Crystal record: PdAu6AgIn2 (P3m1)

The starting structure is that of Au3In2 (P-3m1), with 1/4 of the In replaced by Pd and 1/4 of the In replaced by Ag in one ordered arrangement.

Method
We optimised the atoms and lattice with plane-wave PBE, keeping the symmetry. For comparison we relaxed it with the machine-learned potential SevenNet-l3i5.

Computing times, on virtual CPUs of a shared Intel Xeon (Granite Rapids) server
Method | k-points | One run
PBE | 8×8×3 | 1.9 min on 1 CPU
r2SCAN+SOC | 8×8×3 | 12 min on 2 CPUs
SevenNet-l3i5 | n/a | under 1 s on 1 CPU
One run is the wall time to compute the 10-atom cell from scratch, at fixed geometry with those k-points, plus any analysis of its bands, orbitals and charges, which differs between methods.

A machine-learned potential finds that this structure, once disturbed, distorts and gains at least 55 meV per atom. The density of states is a broadened average over interpolated bands, and can be 20% or more from the value at the Fermi level itself. The k-mesh alone can make changes of about 3% in the density of states, so its trend here is hardly resolved.

Structure
data_PdAu6AgIn2
_symmetry_space_group_name_H-M 'P3m1'
_symmetry_Int_Tables_number 156
_cell_length_a 4.563
_cell_length_b 4.563
_cell_length_c 11.469
_cell_angle_alpha 90
_cell_angle_beta 90
_cell_angle_gamma 120
loop_
_atom_site_label
_atom_site_fract_x
_atom_site_fract_y
_atom_site_fract_z
Pd1 0.3333 0.6667 0.1729
Ag1 0.3333 0.6667 0.6738
In1 0 0 0.313
In2 0 0 0.8195
Au1 0.3333 0.6667 0.4147
Au2 0 0 0.0771
Au3 0.6667 0.3333 0.0222
Au4 0.3333 0.6667 0.92
Au5 0 0 0.5773
Au6 0.6667 0.3333 0.5094

Properties
Method | Formation energy (eV/atom) | Volume per atom (Å³) | Density of states at E_F (states/eV per atom)
PBE | −0.082 | 20.68 | 0.34
SevenNet-l3i5 | −0.094 | 20.79 | n/a

It has no band gap in PBE. With 11×11×4 k-points in place of 8×8×3, PBE gives a density of states at E_F of 0.39 states/eV per atom.

Stability
At 0 K, SevenNet-l3i5 finds a vibration that is very soft or unstable.